Relaxed structures from a DFT study of Au on Al's site in LaAlO3 (R-3c)

They can include metastable forms and reference structures, such as a clean host or a free molecule. Learned potentials proposed many of the starting structures, and made any amorphous part.

A periodic cell (Al15AuLa16O48), relaxed in r2SCAN:
80
Lattice="-5.3688 3.0997 8.7405 -5.3688 -3.0997 -8.7405 0 -6.1993 8.7405" pbc="T T T"
La -5.374 -3.034 -5.443
O -6.695 -2.4 -3.358
O -5.227 -4.643 -3.294
O -4.006 -2.252 -3.21
Al -5.362 -3.105 -2.2
O -6.725 -3.96 -1.187
La -5.384 -6.156 -1.069
La -8.015 -1.603 -1.142
O -5.529 -1.559 -1.101
La -2.731 -1.581 -1.119
O -4.041 -3.802 -1.037
O -9.322 -1.056 0.913
O -6.694 -5.522 0.988
O -2.409 -3.017 0.983
O -4.015 -0.855 1.013
O -7.843 -3.13 1.117
La -5.372 -3.083 1.07
O -6.692 -0.689 1.165
O -4.908 -7.478 1.307
O -3.986 -5.113 1.273
O -1.375 -0.542 1.321
Al -8.033 -1.56 2.192
Al -2.705 -1.564 2.189
Al -5.342 -6.077 2.262
O -4.04 -2.474 3.135
O -6.731 -7.073 3.185
O -9.407 -2.408 3.185
La -5.363 -0.006 3.242
O -8.329 0.06 3.167
La -8.095 -4.636 3.274
O -5.658 -4.601 3.298
La -2.638 -4.629 3.282
O -1.363 -2.247 3.337
O -2.887 -0.029 3.318
O -6.728 -2.169 3.386
O -4.015 -6.701 3.534
Al -5.369 -3.1 4.359
O -6.716 0.521 5.21
O -4.01 -4.03 5.332
O -7.851 -6.165 5.403
O -9.373 -3.944 5.375
La -8.099 -1.567 5.433
O -5.079 -1.594 5.413
La -2.642 -1.56 5.446
La -5.377 -6.19 5.487
O -1.331 -3.785 5.526
O -4.012 0.887 5.546
O -2.396 -6.257 5.565
O -6.696 -3.723 5.586
Al -8.033 -4.633 6.529
Al -2.704 -4.638 6.524
Al -5.395 -0.127 6.463
O -9.367 -5.662 7.376
O -6.755 -1.117 7.439
O -5.831 1.223 7.489
O -4.041 -5.51 7.559
La -5.36 -3.123 7.647
O -2.892 -3.07 7.599
O -6.726 -5.346 7.71
O -8.338 -3.195 7.742
O -4.037 -0.693 7.727
O -1.408 -5.12 7.801
Al -5.369 -6.199 8.731
Al -8.055 -1.555 8.729
Al -2.683 -1.552 8.729
La -8.004 -4.62 9.847
O -5.207 -4.641 9.822
O -6.695 -2.399 9.754
La -5.356 -0.032 9.778
La -2.721 -4.599 9.863
O -4.009 -2.242 9.905
Al -5.375 -3.093 10.916
O -6.73 -3.946 11.934
O -5.51 -1.557 12.016
O -4.045 -3.799 12.078
Al -8.051 -4.646 13.106
Al -2.684 -4.647 13.103
Al -5.369 0.004 13.095
La -5.358 -3.155 14.147
Au -5.371 -3.094 17.458

A periodic cell (Al15AuLa16O48, atomic moments summing to 1.9 μB), relaxed in r2SCAN:
80
Lattice="-5.3688 3.0997 8.7405 -5.3688 -3.0997 -8.7405 0 -6.1993 8.7405" pbc="T T T"
La -5.37 -3.087 -5.434
O -6.689 -2.406 -3.365
O -5.217 -4.644 -3.287
O -4.003 -2.251 -3.206
Al -5.368 -3.104 -2.198
O -6.724 -3.96 -1.184
La -5.375 -6.174 -1.107
La -8.008 -1.566 -1.12
O -5.522 -1.558 -1.106
La -2.769 -1.559 -1.108
O -4.039 -3.794 -1.031
O -6.689 -5.585 0.949
O -2.452 -3.046 1.021
O -9.253 -1.113 0.959
O -4.025 -0.86 1.01
La -5.362 -3.105 1.074
O -4.95 -7.604 1.179
O -3.999 -5.21 1.234
O -7.786 -3.18 1.158
O -6.671 -0.697 1.173
O -1.436 -0.569 1.399
Al -5.361 -6.147 2.211
Al -8.008 -1.582 2.207
Al -2.728 -1.569 2.214
O -6.725 -7.136 3.131
O -4.059 -2.481 3.144
O -9.406 -2.416 3.2
O -8.281 0.036 3.204
La -8.084 -4.646 3.267
O -5.647 -4.64 3.276
La -2.658 -4.642 3.27
La -5.374 -0.002 3.264
O -4.037 -6.788 3.443
O -1.374 -2.261 3.361
O -6.718 -2.18 3.404
O -2.95 -0.046 3.37
Al -5.368 -3.1 4.361
O -7.787 -6.152 5.349
O -4.018 -4.02 5.316
O -6.7 0.589 5.28
O -9.364 -3.939 5.358
La -8.08 -1.557 5.447
O -5.09 -1.559 5.445
La -5.361 -6.198 5.46
O -2.453 -6.235 5.517
O -1.33 -3.783 5.519
La -2.652 -1.55 5.451
O -6.678 -3.719 5.577
O -4.013 0.939 5.591
Al -8.01 -4.63 6.506
Al -2.728 -4.618 6.513
Al -5.376 -0.053 6.51
O -9.302 -5.631 7.32
O -4.065 -5.503 7.548
O -6.739 -0.993 7.486
La -5.375 -3.098 7.648
O -2.95 -3.019 7.561
O -5.787 1.398 7.552
O -6.713 -5.342 7.711
O -8.286 -3.154 7.699
O -1.481 -5.083 7.761
O -4.046 -0.617 7.771
Al -5.368 -6.199 8.73
Al -8.053 -1.551 8.731
Al -2.684 -1.55 8.73
La -7.968 -4.639 9.827
O -5.215 -4.643 9.828
La -2.73 -4.633 9.839
O -6.697 -2.406 9.751
La -5.361 -0.025 9.829
O -4.012 -2.241 9.904
Al -5.369 -3.095 10.917
O -6.734 -3.949 11.927
O -5.52 -1.557 12.009
O -4.048 -3.792 12.086
Al -8.052 -4.65 13.102
Al -2.684 -4.649 13.101
Al -5.368 0 13.1
La -5.367 -3.114 14.156
Au -5.369 -3.099 17.472

A periodic cell (Al15AuLa16O48, charge +2), relaxed in r2SCAN:
80
Lattice="-5.3688 3.0997 8.7405 -5.3688 -3.0997 -8.7405 0 -6.1993 8.7405" pbc="T T T"
La -5.376 -3.089 -5.399
O -5.271 -4.636 -3.284
O -6.771 -2.407 -3.272
O -4.089 -2.222 -3.277
Al -5.374 -3.092 -2.193
La -5.357 -6.076 -1.11
O -6.666 -3.959 -1.098
O -3.979 -3.784 -1.104
La -7.967 -1.622 -1.112
La -2.792 -1.58 -1.111
O -5.47 -1.548 -1.09
Al -2.692 -4.643 0.004
O -2.534 -3.044 1.044
O -6.838 -0.65 1.049
O -5.072 -7.704 1.125
O -6.764 -5.563 1.063
O -4.093 -5.254 1.137
O -7.903 -3.114 1.125
La -5.378 -3.098 1.116
O -4.148 -0.893 1.146
O -1.552 -0.487 1.126
O -9.556 -1.053 1.166
Al -5.382 -6.138 2.225
Al -8.012 -1.567 2.224
Al -2.733 -1.573 2.222
O -6.656 -7.114 3.239
O -1.246 -2.192 3.225
O -8.211 0.017 3.247
O -3.981 -6.819 3.314
La -2.692 -4.656 3.292
La -8.069 -4.639 3.291
O -5.566 -4.635 3.296
O -9.286 -2.452 3.327
O -3.941 -2.501 3.288
O -6.603 -2.163 3.275
La -5.367 0.015 3.29
O -2.849 -0.031 3.329
Al -2.691 -7.743 4.374
Al -5.376 -3.093 4.374
Al -0.008 -3.093 4.374
O -7.903 -6.156 5.42
O -1.467 -3.734 5.42
O -6.772 0.632 5.433
La -5.384 -6.201 5.456
O -2.543 -6.203 5.499
O -9.507 -3.996 5.522
O -4.149 -4.025 5.472
O -6.81 -3.687 5.459
O -5.185 -1.551 5.451
La -8.063 -1.532 5.455
La -2.684 -1.55 5.456
O -4.096 0.925 5.508
Al -8.019 -4.613 6.525
Al -2.739 -4.62 6.525
Al -5.371 -0.049 6.523
O -9.199 -5.698 7.62
O -6.604 -5.294 7.601
O -1.192 -5.133 7.581
La -5.375 -3.091 7.629
O -2.848 -3.074 7.624
O -6.659 -0.932 7.611
O -5.683 1.515 7.621
O -3.912 -5.538 7.699
O -8.217 -3.143 7.705
O -3.988 -0.625 7.684
Al -5.375 -6.193 8.744
Au -0.005 -6.194 8.743
Al -2.692 -1.544 8.744
O -5.279 -4.638 9.838
O -4.087 -2.227 9.846
La -7.957 -4.606 9.86
La -2.782 -4.566 9.858
O -6.772 -2.401 9.851
La -5.396 -0.11 9.859
Al -5.379 -3.093 10.941
O -6.664 -3.964 12.024
O -3.981 -3.78 12.019
O -5.483 -1.551 12.032
Al -2.691 -4.643 13.115
La -5.379 -3.099 14.147

A periodic cell (Al15AuLa16O48, charge -2), relaxed in r2SCAN:
80
Lattice="-5.3688 3.0997 8.7405 -5.3688 -3.0997 -8.7405 0 -6.1993 8.7405" pbc="T T T"
La -5.37 -3.085 -5.674
Al -5.363 -6.189 -4.35
Al -2.692 -1.556 -4.349
O -5.249 -4.66 -3.26
O -4.097 -2.207 -3.277
O -6.795 -2.421 -3.249
Al -5.366 -3.11 -2.208
O -6.634 -3.967 -1.088
O -3.963 -3.739 -1.096
La -7.942 -1.55 -1.079
O -5.469 -1.537 -1.101
La -2.804 -1.504 -1.055
La -5.361 -6.233 -1.036
O -6.795 -5.564 1.046
O -6.809 -0.613 1.037
O -4.087 -5.225 1.13
O -7.836 -3.135 1.145
La -5.36 -3.11 1.073
O -2.517 -3.104 1.05
O -4.174 -0.924 1.135
O -5.145 -7.631 1.198
O -1.562 -0.594 1.21
O -9.45 -1.056 1.314
Al -5.37 -6.158 2.204
Al -8.008 -1.569 2.229
Al -2.71 -1.56 2.202
La -2.667 -4.631 3.239
O -6.663 -7.097 3.283
La -8.054 -4.67 3.253
O -5.584 -4.628 3.254
O -3.916 -2.527 3.256
O -1.226 -2.193 3.256
O -6.559 -2.122 3.254
O -8.193 0.032 3.273
La -5.369 0.03 3.262
O -3.941 -6.761 3.358
O -9.217 -2.53 3.414
O -2.91 -0.03 3.378
Al -5.363 -3.091 4.352
Al -2.699 1.554 4.391
O -7.897 -6.165 5.433
La -5.371 -6.229 5.446
O -4.156 -4.08 5.42
O -6.831 -3.665 5.407
O -1.48 -3.734 5.364
O -5.1 -1.559 5.417
O -6.77 0.59 5.386
O -2.5 -6.221 5.518
O -9.544 -4.069 5.542
La -8.096 -1.532 5.476
La -2.643 -1.522 5.457
O -4.145 0.971 5.52
Al -7.986 -4.602 6.525
Al -2.727 -4.593 6.517
Al -5.401 -0.094 6.521
O -6.457 -5.24 7.512
O -2.948 -2.95 7.517
O -6.666 -1.188 7.479
La -5.355 -3.114 7.644
O -3.926 -5.524 7.685
O -1.424 -4.932 7.699
O -8.253 -3.095 7.654
O -3.956 -0.543 7.689
O -8.854 -5.464 7.835
O -6.032 1.008 7.813
Au -5.15 2.766 7.97
Al -5.363 -6.157 8.737
Al -8.04 -1.566 8.707
Al -2.701 -1.524 8.721
La -2.584 -4.698 9.784
O -5.226 -4.643 9.836
O -6.788 -2.448 9.831
O -4.093 -2.187 9.819
La -8.114 -4.638 9.867
La -5.36 0.044 9.853
Al -5.359 -3.095 10.863
O -6.644 -3.968 12.013
O -3.971 -3.747 12.014
O -5.491 -1.544 11.993
La -5.408 -3.076 13.971

A periodic cell (Al15AuLa16O48, charge -1, atomic moments summing to 1 μB), relaxed in r2SCAN:
80
Lattice="-5.3688 3.0997 8.7405 -5.3688 -3.0997 -8.7405 0 -6.1993 8.7405" pbc="T T T"
La -5.377 -3.055 -5.483
O -6.692 -2.404 -3.361
O -5.229 -4.646 -3.285
O -4.002 -2.253 -3.2
Al -5.366 -3.104 -2.197
O -6.721 -3.96 -1.177
La -5.392 -6.189 -1.077
La -8.032 -1.571 -1.11
O -5.532 -1.558 -1.101
La -2.734 -1.56 -1.097
O -4.039 -3.798 -1.032
Al -5.372 -0.002 -0.005
O -6.696 -5.579 0.957
O -2.429 -3.038 0.997
O -9.246 -1.103 0.958
O -4.031 -0.862 1.015
La -5.368 -3.095 1.062
O -7.794 -3.183 1.16
O -6.668 -0.702 1.181
O -4.892 -7.523 1.333
O -3.999 -5.137 1.267
O -1.448 -0.571 1.393
Al -8.018 -1.579 2.204
Al -2.726 -1.567 2.212
Al -5.35 -6.101 2.256
O -4.058 -2.492 3.132
O -6.737 -7.118 3.152
O -9.413 -2.409 3.198
O -8.312 0.056 3.192
La -8.107 -4.649 3.263
O -5.68 -4.614 3.288
La -2.638 -4.638 3.276
La -5.378 0.004 3.252
O -1.379 -2.263 3.359
O -6.728 -2.165 3.413
O -2.952 -0.045 3.376
O -4.022 -6.704 3.538
Al -2.685 -7.744 4.375
Al -5.372 -3.101 4.364
Al -0.003 -3.096 4.357
O -6.709 0.538 5.235
O -7.786 -6.146 5.341
O -4.017 -4.039 5.31
O -9.361 -3.929 5.353
La -8.108 -1.561 5.443
O -5.064 -1.576 5.424
La -5.368 -6.202 5.484
O -1.334 -3.782 5.515
La -2.636 -1.546 5.459
O -2.408 -6.255 5.568
O -6.685 -3.706 5.597
O -4.017 0.935 5.592
Al -8.017 -4.632 6.507
Al -2.729 -4.615 6.518
Al -5.393 -0.111 6.485
O -9.29 -5.661 7.279
O -6.758 -1.122 7.439
O -5.858 1.209 7.545
O -4.072 -5.499 7.554
O -2.959 -3.01 7.552
O -6.717 -5.346 7.713
O -8.34 -3.193 7.737
La -5.374 -3.114 7.664
O -1.505 -5.029 7.781
O -4.038 -0.645 7.76
Au -0.007 -6.175 8.688
Al -8.059 -1.564 8.73
Al -2.689 -1.554 8.731
La -8.013 -4.65 9.837
O -5.213 -4.646 9.833
O -6.706 -2.41 9.758
La -5.359 0.016 9.784
La -2.714 -4.638 9.85
O -4.016 -2.247 9.905
Al -5.379 -3.095 10.919
O -6.74 -3.946 11.936
O -5.515 -1.559 12.015
O -4.057 -3.796 12.091
Al -2.686 -4.647 13.107
La -5.362 -3.134 14.172

A periodic cell (Al15AuLa16O48, charge +1, atomic moments summing to 0.9 μB), relaxed in r2SCAN:
80
Lattice="-5.3688 3.0997 8.7405 -5.3688 -3.0997 -8.7405 0 -6.1993 8.7405" pbc="T T T"
La -5.372 -3.068 -5.398
Al -2.688 -1.551 -4.375
O -6.699 -2.402 -3.353
O -5.228 -4.648 -3.284
O -4.013 -2.259 -3.21
Al -5.373 -3.107 -2.193
O -6.734 -3.957 -1.18
La -5.379 -6.144 -1.098
La -7.996 -1.598 -1.138
O -5.519 -1.558 -1.1
La -2.78 -1.582 -1.119
O -4.05 -3.803 -1.027
Al -2.688 -4.652 -0.006
Al -5.372 -0.001 -0.006
O -9.331 -1.049 0.923
O -6.693 -5.539 0.982
O -2.446 -3.034 1.015
O -4.01 -0.852 1.011
O -7.849 -3.133 1.128
La -5.378 -3.099 1.088
O -4.963 -7.584 1.195
O -3.998 -5.199 1.244
O -6.693 -0.699 1.169
O -1.361 -0.553 1.332
Al -5.361 -6.127 2.229
Al -8.025 -1.568 2.207
Al -2.719 -1.571 2.201
O -4.055 -2.466 3.149
O -6.729 -7.094 3.168
O -9.415 -2.403 3.193
O -8.295 0.039 3.193
La -8.081 -4.639 3.279
O -5.631 -4.628 3.291
La -2.667 -4.64 3.279
O -1.371 -2.253 3.348
La -5.368 -0.015 3.262
O -2.894 -0.033 3.32
O -6.73 -2.191 3.394
O -4.037 -6.78 3.456
Al -5.372 -3.101 4.363
Al -0.003 -3.101 4.364
O -4.016 -4.012 5.336
O -6.707 0.579 5.274
O -7.851 -6.168 5.409
O -9.372 -3.949 5.378
La -8.078 -1.563 5.45
O -5.115 -1.574 5.437
La -2.663 -1.564 5.447
La -5.376 -6.188 5.463
O -2.45 -6.242 5.537
O -1.33 -3.798 5.534
O -6.687 -3.736 5.579
O -4.017 0.895 5.561
Al -8.025 -4.629 6.526
Al -2.718 -4.636 6.521
Al -5.383 -0.074 6.499
O -9.383 -5.649 7.396
O -6.748 -1.006 7.483
O -5.782 1.374 7.545
O -4.051 -5.504 7.559
La -5.368 -3.103 7.643
O -2.895 -3.072 7.601
O -6.733 -5.351 7.715
O -8.299 -3.169 7.713
O -4.051 -0.666 7.745
O -1.413 -5.151 7.808
Au -0.003 -6.2 8.735
Al -2.688 -1.552 8.734
La -7.963 -4.622 9.845
O -5.224 -4.644 9.828
O -6.695 -2.399 9.755
La -5.364 -0.061 9.823
La -2.749 -4.604 9.869
O -4.01 -2.247 9.908
Al -5.373 -3.096 10.921
O -6.733 -3.944 11.939
O -5.517 -1.555 12.013
O -4.048 -3.8 12.083
Al -2.688 -4.65 13.105
La -5.375 -3.131 14.129

A periodic cell (Al15AuLa16O48, charge +2), relaxed in HSE06:
80
Lattice="-5.3688 3.0997 8.7405 -5.3688 -3.0997 -8.7405 0 -6.1993 8.7405" pbc="T T T"
La -5.375 -3.089 -5.4
O -5.238 -4.633 -3.287
O -6.786 -2.431 -3.27
O -4.104 -2.192 -3.273
Al -5.374 -3.093 -2.192
La -5.35 -6.075 -1.111
O -6.658 -3.979 -1.102
O -3.97 -3.772 -1.106
La -7.967 -1.625 -1.109
O -5.489 -1.553 -1.085
La -2.8 -1.578 -1.11
Al -2.692 -4.643 0.004
O -2.513 -3.042 1.042
O -5.048 -7.716 1.102
O -6.776 -5.579 1.067
O -4.108 -5.236 1.135
O -7.882 -3.104 1.115
La -5.377 -3.095 1.126
O -9.575 -1.054 1.147
O -4.15 -0.91 1.142
O -6.844 -0.627 1.057
O -1.534 -0.466 1.121
Al -5.382 -6.142 2.223
Al -8.015 -1.564 2.222
Al -2.73 -1.572 2.221
O -6.641 -7.137 3.238
O -1.238 -2.172 3.228
O -3.966 -6.804 3.306
La -2.692 -4.655 3.295
La -8.066 -4.636 3.294
O -5.589 -4.641 3.3
O -9.281 -2.475 3.316
O -3.932 -2.522 3.282
O -6.595 -2.147 3.274
O -8.238 0.011 3.255
La -5.363 0.011 3.293
O -2.871 -0.031 3.327
Al -2.692 -7.743 4.374
Al -5.376 -3.093 4.374
Al -0.007 -3.093 4.374
O -7.881 -6.155 5.42
O -1.471 -3.712 5.431
O -5.163 -1.546 5.448
O -6.786 0.617 5.441
La -5.389 -6.199 5.454
O -2.514 -6.198 5.492
O -9.514 -4.015 5.519
O -4.157 -4.041 5.474
O -6.819 -3.666 5.465
La -2.686 -1.552 5.454
La -8.06 -1.532 5.452
O -4.111 0.951 5.509
Al -8.022 -4.614 6.527
Al -2.737 -4.623 6.526
Al -5.37 -0.045 6.525
O -9.217 -5.721 7.626
O -6.602 -5.277 7.605
O -1.176 -5.133 7.6
La -5.375 -3.092 7.621
O -2.87 -3.083 7.632
O -6.645 -0.951 7.613
O -5.703 1.529 7.646
O -3.908 -5.559 7.69
O -8.239 -3.144 7.706
O -3.975 -0.608 7.681
Al -5.376 -6.193 8.744
Au -0.007 -6.193 8.744
Al -2.692 -1.544 8.744
O -5.262 -4.634 9.832
O -4.094 -2.209 9.849
La -7.952 -4.609 9.858
La -2.784 -4.562 9.856
O -6.782 -2.415 9.853
La -5.402 -0.112 9.858
Al -5.378 -3.094 10.939
O -6.648 -3.995 12.02
O -3.966 -3.757 12.017
O -5.514 -1.554 12.035
Al -2.692 -4.643 13.114
La -5.377 -3.097 14.147

A periodic cell (Al15AuLa16O48, charge +1, net moment 1 μB), relaxed in HSE06:
80
Lattice="-5.3688 3.0997 8.7405 -5.3688 -3.0997 -8.7405 0 -6.1993 8.7405" pbc="T T T"
La -5.378 -3.07 -5.401
Al -2.688 -1.551 -4.376
O -6.712 -2.428 -3.355
O -5.197 -4.645 -3.287
O -4.027 -2.23 -3.207
Al -5.373 -3.107 -2.193
O -6.726 -3.979 -1.187
La -5.382 -6.135 -1.092
La -8.002 -1.605 -1.139
O -5.542 -1.562 -1.096
La -2.789 -1.581 -1.118
O -4.042 -3.784 -1.024
Al -2.688 -4.651 -0.006
Al -5.372 -0.002 -0.006
Au -0.003 -0.001 -0.006
O -9.359 -1.057 0.916
O -6.703 -5.555 0.983
O -2.425 -3.035 1.017
O -4.017 -0.874 1.007
O -7.83 -3.123 1.119
La -5.373 -3.097 1.094
O -4.95 -7.585 1.179
O -4.008 -5.178 1.246
O -6.703 -0.672 1.175
O -1.359 -0.526 1.319
Al -5.36 -6.132 2.226
Al -8.029 -1.564 2.203
Al -2.715 -1.57 2.199
O -4.045 -2.486 3.146
O -6.717 -7.117 3.168
O -9.406 -2.433 3.182
O -8.315 0.035 3.197
La -8.082 -4.637 3.28
O -5.651 -4.632 3.294
La -2.677 -4.638 3.281
La -5.371 -0.016 3.27
O -2.913 -0.032 3.314
O -6.721 -2.173 3.392
O -1.361 -2.226 3.354
O -4.025 -6.762 3.454
Al -5.372 -3.101 4.364
Al -0.004 -3.101 4.364
Al -2.688 1.548 4.364
O -4.024 -4.03 5.336
O -6.719 0.561 5.275
O -7.831 -6.17 5.414
O -9.383 -3.976 5.374
La -8.067 -1.564 5.447
O -5.094 -1.57 5.434
La -2.664 -1.566 5.448
La -5.374 -6.188 5.459
O -2.429 -6.238 5.531
O -1.338 -3.769 5.546
O -6.7 -3.716 5.582
O -4.028 0.916 5.561
Al -8.03 -4.632 6.53
Al -2.715 -4.638 6.525
Al -5.384 -0.07 6.502
O -9.386 -5.676 7.409
O -6.737 -1.025 7.482
O -4.042 -5.531 7.553
La -5.371 -3.105 7.634
O -2.915 -3.08 7.61
O -5.795 1.38 7.553
O -6.727 -5.328 7.722
O -8.319 -3.167 7.712
O -4.041 -0.648 7.745
O -1.385 -5.145 7.812
Al -2.688 -1.552 8.734
La -7.956 -4.622 9.847
O -5.202 -4.641 9.825
O -6.702 -2.419 9.752
La -5.363 -0.067 9.82
La -2.741 -4.598 9.868
O -4.018 -2.224 9.915
Al -5.372 -3.095 10.922
O -6.718 -3.973 11.935
O -5.548 -1.557 12.016
O -4.033 -3.774 12.083
La -5.366 -3.131 14.129

A periodic cell (Al15AuLa16O48, net moment 2 μB), relaxed in HSE06:
80
Lattice="-5.3688 3.0997 8.7405 -5.3688 -3.0997 -8.7405 0 -6.1993 8.7405" pbc="T T T"
La -5.381 -3.09 -5.435
O -6.701 -2.43 -3.367
O -5.184 -4.641 -3.289
O -4.017 -2.222 -3.202
Al -5.369 -3.104 -2.197
O -6.715 -3.985 -1.19
La -5.384 -6.169 -1.104
La -8.015 -1.573 -1.121
O -5.546 -1.56 -1.103
La -2.778 -1.562 -1.109
O -4.032 -3.773 -1.026
O -6.7 -5.601 0.95
O -2.429 -3.049 1.024
O -9.271 -1.126 0.956
O -4.031 -0.881 1.003
La -5.356 -3.1 1.081
O -4.94 -7.608 1.162
O -4.011 -5.192 1.234
O -7.766 -3.175 1.152
O -6.681 -0.67 1.179
O -1.442 -0.545 1.393
Al -5.361 -6.153 2.207
Al -8.013 -1.58 2.203
Al -2.723 -1.567 2.213
O -6.713 -7.159 3.131
O -4.048 -2.503 3.141
O -9.397 -2.444 3.193
O -8.305 0.031 3.21
La -8.085 -4.648 3.269
O -5.661 -4.644 3.277
La -2.67 -4.644 3.272
La -5.381 -0.005 3.27
O -4.027 -6.773 3.438
O -6.711 -2.164 3.406
O -1.364 -2.237 3.368
O -2.97 -0.046 3.368
Al -5.368 -3.1 4.36
O -4.026 -4.036 5.315
O -6.71 0.574 5.283
O -7.766 -6.154 5.352
O -9.373 -3.963 5.353
La -8.067 -1.556 5.449
O -5.076 -1.555 5.443
La -5.356 -6.195 5.451
O -2.432 -6.231 5.511
O -1.34 -3.755 5.527
La -2.652 -1.552 5.452
O -6.689 -3.697 5.58
O -4.024 0.96 5.59
Al -8.014 -4.633 6.508
Al -2.724 -4.619 6.518
Al -5.376 -0.047 6.514
O -9.295 -5.655 7.327
O -4.055 -5.53 7.542
O -6.726 -1.009 7.487
La -5.381 -3.099 7.639
O -2.97 -3.025 7.568
O -5.797 1.406 7.562
O -6.706 -5.318 7.718
O -8.307 -3.152 7.697
O -1.465 -5.073 7.765
O -4.037 -0.6 7.771
Al -5.368 -6.2 8.731
Al -8.053 -1.55 8.73
Al -2.684 -1.55 8.73
O -6.705 -2.427 9.747
La -7.959 -4.639 9.83
O -5.191 -4.64 9.824
La -2.722 -4.627 9.842
La -5.353 -0.029 9.824
O -4.022 -2.215 9.911
Al -5.368 -3.096 10.918
O -6.72 -3.978 11.923
O -5.553 -1.558 12.01
O -4.036 -3.77 12.088
Al -8.053 -4.65 13.101
Al -2.684 -4.65 13.101
Al -5.368 0 13.101
La -5.356 -3.11 14.154
Au -5.368 -3.1 17.471

A periodic cell (Al15AuLa16O48, charge -1, net moment 1 μB), relaxed in HSE06:
80
Lattice="-5.3688 3.0997 8.7405 -5.3688 -3.0997 -8.7405 0 -6.1993 8.7405" pbc="T T T"
La -5.386 -3.055 -5.486
O -6.704 -2.427 -3.362
O -5.198 -4.644 -3.286
O -4.015 -2.224 -3.193
Al -5.367 -3.104 -2.198
O -6.711 -3.986 -1.183
La -5.401 -6.183 -1.073
La -8.04 -1.575 -1.114
O -5.559 -1.562 -1.098
La -2.743 -1.564 -1.096
O -4.031 -3.78 -1.028
Al -5.372 -0.002 -0.004
O -6.707 -5.594 0.958
O -2.408 -3.041 1
O -9.26 -1.116 0.953
O -4.04 -0.883 1.011
La -5.361 -3.089 1.07
O -7.772 -3.179 1.153
O -6.678 -0.676 1.186
O -4.882 -7.523 1.328
O -4.01 -5.119 1.267
O -1.457 -0.545 1.387
Al -8.022 -1.577 2.199
Al -2.721 -1.563 2.21
Al -5.349 -6.105 2.254
O -4.046 -2.509 3.131
O -6.728 -7.139 3.154
O -9.402 -2.436 3.192
O -8.334 0.054 3.196
La -8.109 -4.649 3.263
O -5.695 -4.618 3.29
La -2.648 -4.632 3.276
La -5.385 0.001 3.258
O -6.721 -2.151 3.411
O -1.368 -2.238 3.363
O -2.973 -0.044 3.375
O -4.011 -6.686 3.539
Al -2.685 -7.743 4.376
Al -5.372 -3.1 4.362
Al -0.003 -3.095 4.356
O -6.72 0.522 5.236
O -7.767 -6.146 5.342
O -4.026 -4.054 5.312
O -9.371 -3.952 5.349
La -8.098 -1.563 5.441
O -5.049 -1.573 5.422
La -5.364 -6.201 5.48
O -1.344 -3.755 5.521
La -2.635 -1.546 5.457
O -2.385 -6.253 5.564
O -6.694 -3.689 5.598
O -4.028 0.956 5.59
Al -8.021 -4.636 6.51
Al -2.724 -4.617 6.523
Al -5.395 -0.108 6.488
O -9.285 -5.681 7.285
O -6.749 -1.141 7.44
O -4.062 -5.525 7.549
O -2.978 -3.016 7.558
O -5.867 1.207 7.554
O -6.709 -5.327 7.718
O -8.362 -3.192 7.737
La -5.379 -3.122 7.659
O -1.488 -5.019 7.783
O -4.026 -0.628 7.758
Au -0.007 -6.177 8.69
Al -8.059 -1.565 8.731
Al -2.69 -1.554 8.731
La -8.004 -4.651 9.838
O -5.186 -4.644 9.831
La -2.705 -4.631 9.85
O -6.716 -2.433 9.756
La -5.353 0.013 9.777
O -4.028 -2.219 9.91
Al -5.378 -3.094 10.919
O -6.727 -3.973 11.932
O -5.545 -1.562 12.019
O -4.044 -3.774 12.09
Al -2.686 -4.647 13.107
La -5.346 -3.128 14.169

A periodic cell (Al15AuLa16O48, charge -2), relaxed in HSE06:
80
Lattice="-5.3688 3.0997 8.7405 -5.3688 -3.0997 -8.7405 0 -6.1993 8.7405" pbc="T T T"
La -5.372 -3.087 -5.675
Al -5.362 -6.188 -4.351
Al -2.693 -1.559 -4.351
O -5.234 -4.662 -3.255
O -4.107 -2.188 -3.273
O -6.806 -2.429 -3.236
Al -5.362 -3.111 -2.206
O -6.621 -3.977 -1.08
O -3.952 -3.726 -1.095
La -7.942 -1.55 -1.084
O -5.478 -1.537 -1.097
La -2.81 -1.512 -1.055
La -5.366 -6.23 -1.034
O -6.805 -5.571 1.05
O -6.818 -0.6 1.034
O -4.098 -5.211 1.125
O -7.824 -3.13 1.141
La -5.358 -3.108 1.083
O -2.5 -3.109 1.057
O -4.181 -0.937 1.134
O -5.138 -7.627 1.202
O -1.576 -0.581 1.214
O -9.464 -1.064 1.326
Al -5.369 -6.158 2.205
Al -8.013 -1.568 2.228
Al -2.709 -1.558 2.202
La -8.054 -4.674 3.25
La -2.672 -4.636 3.236
O -6.656 -7.113 3.285
O -5.597 -4.628 3.255
O -3.905 -2.539 3.259
O -1.212 -2.18 3.25
O -6.553 -2.113 3.252
O -8.21 0.034 3.272
La -5.371 0.028 3.264
O -3.935 -6.751 3.358
O -9.205 -2.548 3.42
O -2.923 -0.03 3.384
Al -5.361 -3.09 4.354
Al -2.7 1.555 4.391
O -7.877 -6.164 5.43
La -5.368 -6.23 5.441
O -4.161 -4.09 5.424
O -6.84 -3.655 5.407
O -1.492 -3.722 5.354
O -5.087 -1.556 5.417
O -6.777 0.574 5.382
O -2.486 -6.224 5.515
O -9.555 -4.082 5.541
La -8.096 -1.528 5.473
La -2.639 -1.519 5.458
O -4.157 0.985 5.51
Al -7.99 -4.606 6.528
Al -2.721 -4.594 6.518
Al -5.402 -0.089 6.524
O -6.451 -5.236 7.511
O -2.955 -2.948 7.515
O -6.659 -1.2 7.478
La -5.35 -3.122 7.64
O -3.917 -5.537 7.687
O -1.419 -4.934 7.696
O -8.274 -3.095 7.653
O -3.942 -0.528 7.681
O -8.853 -5.474 7.835
O -6.027 1.014 7.813
Au -5.154 2.766 7.977
Al -5.363 -6.156 8.74
Al -8.037 -1.567 8.706
Al -2.703 -1.522 8.72
La -2.585 -4.685 9.778
O -5.2 -4.644 9.838
O -6.8 -2.469 9.831
O -4.108 -2.164 9.818
La -5.36 0.046 9.848
La -8.112 -4.643 9.865
Al -5.36 -3.095 10.858
O -6.632 -3.984 12.013
O -3.964 -3.73 12.013
O -5.513 -1.544 11.989
La -5.406 -3.078 13.969
